Relaxed structures: MgZn5O6

One point defect at a time was put into MgZn5O6: O vacancy (site 3 of 6); O vacancy (site 6 of 6); Zn vacancy (site 2 of 5). The perfect cell has 36 atoms. Its lattice was held, and the atoms relaxed.

A neutral O vacancy (site 3 of 6) in MgZn5O6 (Cm), 36-atom cell, relaxed in r2SCAN:
35
Lattice="-1.9223 0 7.3957 -5.8992 -4.8675 -0.0136 5.8992 -4.8675 0.0136" pbc="T T T"
Zn 3.182 -6.49 0.419
Zn -2.708 -4.852 0.38
Zn 3.191 -3.261 0.393
Mg 0.46 -8.115 0.811
Mg 0.46 -4.865 0.811
Mg 0.514 -1.622 0.889
O 1.43 -6.49 1.332
O -4.455 -4.853 1.346
O 1.444 -3.26 1.359
O -1.279 -8.111 1.739
O -1.279 -4.869 1.739
O -1.254 -1.622 1.733
Zn -1.416 -6.49 2.864
Zn 4.486 -4.861 2.876
Zn -1.413 -3.252 2.863
Zn 1.765 -6.49 3.281
Zn -4.136 -4.863 3.318
Zn 1.763 -3.25 3.331
O -3.145 -6.49 3.806
O 2.758 -4.877 3.837
O -3.141 -3.235 3.823
O 0.02 -6.49 4.223
O -5.896 -4.895 4.232
O 0.003 -3.218 4.245
Zn -0.08 -8.115 5.341
Zn -0.08 -4.865 5.341
Zn -0.342 -1.622 5.409
Zn -2.855 -6.49 5.75
Zn 3.209 -5.052 5.773
Zn -2.69 -3.061 5.76
O -1.848 -8.15 6.271
O -1.848 -4.83 6.271
O -4.654 -6.49 6.655
O 1.403 -4.887 6.666
O -4.496 -3.226 6.653

A neutral O vacancy (site 3 of 6) in MgZn5O6 (Cm), 36-atom cell, relaxed in PBE:
35
Lattice="-1.9596 0 7.4972 -5.9873 -4.9315 -0.007 5.9873 -4.9315 0.007" pbc="T T T"
Zn 3.227 -6.575 0.422
Zn -2.755 -4.918 0.395
Zn 3.233 -3.302 0.402
Mg 0.465 -8.221 0.825
Mg 0.465 -4.93 0.825
Mg 0.516 -1.644 0.912
O 1.448 -6.575 1.345
O -4.53 -4.918 1.364
O 1.457 -3.301 1.371
O -1.296 -8.217 1.762
O -1.296 -4.934 1.762
O -1.273 -1.644 1.755
Zn -1.439 -6.575 2.903
Zn 4.55 -4.925 2.909
Zn -1.437 -3.295 2.902
Zn 1.786 -6.575 3.32
Zn -4.203 -4.927 3.363
Zn 1.785 -3.292 3.37
O -3.195 -6.575 3.86
O 2.797 -4.941 3.879
O -3.19 -3.278 3.872
O 0.018 -6.575 4.278
O -5.986 -4.955 4.292
O 0.001 -3.264 4.299
Zn -0.09 -8.221 5.414
Zn -0.09 -4.93 5.414
Zn -0.338 -1.644 5.478
Zn -2.901 -6.575 5.832
Zn 3.241 -5.1 5.845
Zn -2.747 -3.12 5.838
O -1.875 -8.253 6.364
O -1.875 -4.898 6.364
O -4.722 -6.575 6.755
O 1.414 -4.949 6.759
O -4.573 -3.27 6.752

A neutral O vacancy (site 6 of 6) in MgZn5O6 (Cm), 36-atom cell, relaxed in r2SCAN:
35
Lattice="-1.9223 0 7.3957 -5.8992 -4.8675 -0.0136 5.8992 -4.8675 0.0136" pbc="T T T"
Zn -2.7 -4.844 0.42
Zn 3.199 -3.269 0.434
Zn 3.306 -6.49 0.615
Mg 0.469 -8.108 0.835
Mg 0.469 -4.872 0.835
Mg 0.559 -1.622 0.772
O -4.471 -4.867 1.337
O 1.439 -6.49 1.359
O 1.429 -3.245 1.351
O -1.277 -8.158 1.779
O -1.277 -4.822 1.779
Zn 4.47 -5.053 2.769
Zn -1.429 -3.059 2.756
Zn -1.418 -6.49 2.866
Zn 1.741 -6.49 3.306
Zn -4.129 -4.855 3.281
Zn 1.77 -3.257 3.295
O -3.161 -6.49 3.81
O 2.762 -4.877 3.811
O -3.137 -3.235 3.797
O 0.004 -6.49 4.239
O -5.913 -4.869 4.17
O -0.013 -3.243 4.183
Zn -0.099 -8.12 5.346
Zn -0.099 -4.86 5.346
Zn -0.089 -1.622 5.304
Zn -2.825 -3.242 5.739
Zn -2.818 -6.49 5.75
Zn 3.074 -4.871 5.753
O -1.841 -8.118 6.3
O -1.841 -4.862 6.3
O -1.826 -1.622 6.286
O -4.582 -6.49 6.699
O 1.338 -4.915 6.737
O -4.561 -3.198 6.723

A neutral O vacancy (site 6 of 6) in MgZn5O6 (Cm), 36-atom cell, relaxed in PBE:
35
Lattice="-1.9596 0 7.4972 -5.9873 -4.9315 -0.007 5.9873 -4.9315 0.007" pbc="T T T"
Zn -2.746 -4.907 0.432
Zn 3.241 -3.312 0.439
Zn 3.338 -6.575 0.612
Mg 0.471 -8.216 0.845
Mg 0.471 -4.935 0.845
Mg 0.577 -1.644 0.777
O 1.45 -6.575 1.371
O -4.545 -4.931 1.357
O 1.443 -3.288 1.364
O -1.294 -8.261 1.797
O -1.294 -4.89 1.797
Zn 4.53 -5.103 2.811
Zn -1.457 -3.116 2.804
Zn -1.44 -6.575 2.907
Zn 1.769 -6.575 3.341
Zn -4.198 -4.923 3.328
Zn 1.789 -3.296 3.335
O -3.207 -6.575 3.864
O 2.796 -4.939 3.861
O -3.191 -3.28 3.854
O -6 -4.935 4.235
O -0.013 -3.285 4.242
O 0.006 -6.575 4.292
Zn -0.106 -8.223 5.418
Zn -0.106 -4.927 5.418
Zn -0.099 -1.644 5.377
Zn -2.867 -6.575 5.834
Zn 3.115 -4.933 5.831
Zn -2.872 -3.287 5.824
O -1.869 -8.223 6.387
O -1.869 -4.928 6.387
O -1.859 -1.644 6.376
O -4.657 -6.575 6.795
O 1.354 -4.975 6.825
O -4.633 -3.245 6.818

A neutral Zn vacancy (site 2 of 5) in MgZn5O6 (Cm), 36-atom cell, spin-polarized, relaxed in r2SCAN:
35
Lattice="-1.9223 0 7.3957 -5.8992 -4.8675 -0.0136 5.8992 -4.8675 0.0136" pbc="T T T"
Zn 3.17 -6.517 0.444
Zn -2.669 -4.867 0.41
Zn 3.17 -3.218 0.444
Mg 0.67 -4.867 0.713
Mg 0.455 -8.143 0.841
Mg 0.455 -1.592 0.841
O -4.43 -4.867 1.327
O 1.417 -6.56 1.425
O 1.417 -3.175 1.425
O -1.172 -4.867 1.688
O -1.286 -8.129 1.761
O -1.286 -1.606 1.761
Zn -1.36 -6.467 2.822
Zn -1.36 -3.268 2.822
Zn 4.47 -4.867 2.928
Zn 1.794 -6.493 3.324
Zn -4.098 -4.867 3.255
Zn 1.794 -3.242 3.324
O 2.719 -4.867 3.69
O -3.111 -6.478 3.78
O -3.111 -3.257 3.78
O 0.035 -6.501 4.225
O -5.846 -4.867 4.201
O 0.035 -3.234 4.225
Zn -0.131 -8.133 5.341
Zn -0.111 -4.867 5.304
Zn -0.131 -1.602 5.341
Zn -2.829 -6.519 5.722
Zn -2.829 -3.216 5.722
O -1.912 -4.867 6.209
O -1.736 -7.936 6.334
O -1.736 -1.799 6.334
O -4.561 -6.489 6.67
O -4.561 -3.246 6.67
O 0.826 -4.867 6.968

A neutral Zn vacancy (site 2 of 5) in MgZn5O6 (Cm), 36-atom cell, spin-polarized, relaxed in PBE:
35
Lattice="-1.9596 0 7.4972 -5.9873 -4.9315 -0.007 5.9873 -4.9315 0.007" pbc="T T T"
Zn 3.215 -6.593 0.443
Zn -2.738 -4.932 0.423
Zn 3.215 -3.27 0.443
Mg 0.584 -4.932 0.774
Mg 0.462 -8.241 0.851
Mg 0.462 -1.622 0.851
O 1.436 -6.62 1.413
O -4.519 -4.932 1.354
O 1.436 -3.243 1.413
O -1.233 -4.932 1.736
O -1.3 -8.226 1.779
O -1.3 -1.637 1.779
Zn -1.406 -6.563 2.88
Zn 4.535 -4.932 2.949
Zn -1.406 -3.3 2.88
Zn -4.176 -4.932 3.309
Zn 1.81 -6.571 3.355
Zn 1.81 -3.292 3.355
O 2.758 -4.932 3.701
O -3.178 -6.567 3.844
O -3.178 -3.296 3.844
O 0.032 -6.58 4.274
O -5.947 -4.932 4.267
O 0.032 -3.283 4.274
Zn -0.135 -8.235 5.415
Zn -0.109 -4.932 5.391
Zn -0.135 -1.628 5.415
Zn -2.868 -6.602 5.813
Zn -2.868 -3.261 5.813
O -1.914 -4.932 6.324
O -1.75 -8.028 6.428
O -1.75 -1.836 6.428
O -4.627 -6.572 6.77
O -4.627 -3.292 6.77
O 0.984 -4.932 6.984
